Ge2Si3C3Sn2 (R3m)

The starting structure is that of SiC (R3m), with 2/5 of the C replaced by Ge and 2/5 of the Si replaced by Sn in one ordered arrangement.

How was it computed?
The DFT code relaxed the cell in LDA, with the DFT code's soft PAW datasets, plane waves to 420 eV, Gaussian smearing of 0.1 eV. A copy was also relaxed with the machine-learned potential MACE-MPA-0 and r2SCAN+rVV10.

Computing times, on virtual CPUs of a shared Intel Xeon (Granite Rapids) server
Method | k-points | One run
LDA | 11×11×11 | 2.5 min on 2 CPUs
r2SCAN+rVV10 | 11×11×11 | 2.2 min on 2 CPUs
MACE-MPA-0 | n/a | under 1 s on 1 CPU
One run is the wall time to compute the 10-atom cell from scratch, at fixed geometry with those k-points, plus any analysis of its bands, orbitals and charges, which differs between methods.

A machine-learned potential finds that this structure, once disturbed, distorts and gains at least 54 meV per atom. The density of states is a broadened average over interpolated bands, and can be 20% or more from the value at the Fermi level itself. The formation energy's elemental references include diamond-cubic C.

Where are the atoms?
The crystal is trigonal (R3m). Its primitive cell in extended XYZ format, in Å:
10
Lattice="-3.2245 0 0 1.6123 -2.7925 0 1.6123 0.9308 17.4146" pbc="T T T"
C -1.612 -0.931 2.723
C 1.612 -0.931 14.644
C 0 -1.862 17.061
Si 0 0 3.3
Si 1.612 -0.931 12.771
Si 0 -1.862 15.237
Ge 0 0 5.742
Ge 0 -1.862 11.241
Sn -1.612 -0.931 0.543
Sn 0 -1.862 8.165

What is known of its stability?
At 0 K, MACE-MPA-0 finds it unstable, with imaginary vibration in a supercell of 40 atoms (down to 109i cm⁻¹). In LDA it is unstable against its elements.

What does the calculation predict?
Formation energy (eV/atom): LDA gives 0.327, MACE-MPA-0 gives 0.316, r2SCAN+rVV10 gives 0.340
Volume per atom (Å³): LDA gives 15.68, MACE-MPA-0 gives 16.58, r2SCAN+rVV10 gives 16.14
Bulk modulus (GPa): MACE-MPA-0 gives 75
Density of states at E_F (states/eV per atom): LDA gives 0.17, r2SCAN+rVV10 gives 0.15

It has no band gap in LDA, and the states at the Fermi level are mainly Ge p and Si p.